Crystal record: Li3Ag5Cu2Te2O12 (C2)

This crystal was modelled from Ag4CuTeO6 (C2/c) by replacing 37.5% of the Ag by Li in an ordered pattern.

How was it computed?
We optimised the atoms and lattice with plane-wave r2SCAN in our DFT code, keeping the symmetry. We then ran the hybrid HSE06 (our DFT code) on the result.

Computing times, on virtual CPUs of a shared Intel Xeon server
Method | k-points | One run
r2SCAN (our DFT code) | 5×5×6 | 4.2 min on 8 CPUs
r2SCAN (VASP) | 5×5×6 | not given
r2SCAN+D4 (our DFT code) | 5×5×6 | 6.2 min on 2 CPUs
HSE03 (our DFT code) | 5×5×6 | 4.1 min on 16 CPUs
HSE06 (our DFT code) | 5×5×6 | 4.9 min on 16 CPUs
One run is the wall time to compute the 24-atom cell from scratch, at fixed geometry with those k-points, plus any analysis of its bands, orbitals and charges, which differs between methods.

Spin-orbit coupling is left out of the properties listed below, though the crystal holds Te. Bulk Li3Ag5Cu2Te2O12 was computed with parallel spins. At its relaxed geometry under PBEsol, one antiparallel start ends within 15 meV per magnetic atom, so the true order is left open.

Where are the atoms?
The crystal is monoclinic, C2 (No. 5), with a = 10.635 Å, b = 9.749 Å, c = 5.515 Å, β = 93.2°. Its sites are O 4c (0.0903, 0.220, 0.321), 4c (0.4096, 0.273, 0.179), 4c (0.1077, 0.079, 0.890), 4c (0.1062, 0.921, 0.391), 4c (0.3809, 0.858, 0.110), 4c (0.1122, 0.641, 0.366); Cu 2a (0, 0.922, 0), 2b (0, 0.078, 1/2); Li 4c (0.2381, 0.235, 0.740), 2a (0, 0.638, 0); Ag 2b (0, 0.432, 1/2), 4c (0.2297, 0.423, 0.271), 4c (0.2726, 0.065, 0.233); Te 2a (0, 0.228, 0), 2b (0, 0.773, 1/2).

What is known of its stability?
Its r2SCAN energy of mixing from Ag4CuTeO6 and Li4CuTeO6 in the C2/c structure is +64 meV/atom.

What does the calculation predict?
Property | r2SCAN | HSE06
Band gap (eV) | 0.34 | 1.68
Formation energy (eV/atom) | −0.942 | n/a
Spin moment per atom (μB) | 0.08 | 0.08
Volume per atom (Å³) | 11.89 | n/a

In r2SCAN the valence edge is mainly O p and Cu d. The machine-learned potential MACE-MPA-0 has no result, as it relaxes the crystal to another structure. PBEsol+DMFT in the program w2dynamics has no result, as its Monte Carlo chains kept copper's hole in too low an orbital.